Crystal record: ZrTi6N7 (R-3m)

The starting structure is that of TiN (Fm-3m), with 1/7 of the Ti replaced by Zr in one ordered arrangement.

How was it computed?
The geometry is from PBE (Quantum ESPRESSO, 40 Ry cutoff) under symmetry constraints. Values from the machine-learned potential PET-OMAD-S and LAK (VASP) follow a separate relaxation.

Computing times, on virtual CPUs of a shared server
Method | k-points | One run
PBE (Quantum ESPRESSO) | 11×11×11 | 11 min on 16 CPUs
LAK (VASP) | 11×11×11 | not given
PET-OMAD-S | n/a | under 1 s on 1 CPU
One run is the wall time to compute the 14-atom cell from scratch, at fixed geometry with those k-points, plus any analysis of its bands, orbitals and charges, which differs between methods.

The density of states is a broadened average over interpolated bands, and can be 20% or more from the value at the Fermi level itself. The k-mesh alone can make changes of about 3% in the density of states, so its trend here is hardly resolved.

Where are the atoms?
data_ZrTi6N7
_symmetry_space_group_name_H-M 'R-3m'
_symmetry_Int_Tables_number 166
_cell_length_a 3.04
_cell_length_b 3.04
_cell_length_c 52.161
_cell_angle_alpha 90
_cell_angle_beta 90
_cell_angle_gamma 120
loop_
_atom_site_label
_atom_site_fract_x
_atom_site_fract_y
_atom_site_fract_z
N1 0 0 0.2867
N2 0 0 0.4265
N3 0 0 0.1395
N4 0 0 0
Ti1 0 0 0.3567
Ti2 0 0 0.0699
Ti3 0 0 0.2167
Zr1 0 0 0.5

What does the calculation predict?
Formation energy (eV/atom): PBE gives −1.718, PET-OMAD-S gives −1.945
Volume per atom (Å³): PBE gives 9.94, PET-OMAD-S gives 9.63, LAK gives 10.15
Bulk modulus (GPa): PET-OMAD-S gives 268
Density of states within 0.4 eV of E_F (states/eV per atom): PBE gives 0.42, LAK gives 0.42

It has no band gap in PBE, and the states at the Fermi level are mainly Ti d.

What is known of its stability?
At 0 K, PET-OMAD-S finds no imaginary vibration in a supercell of 56 atoms.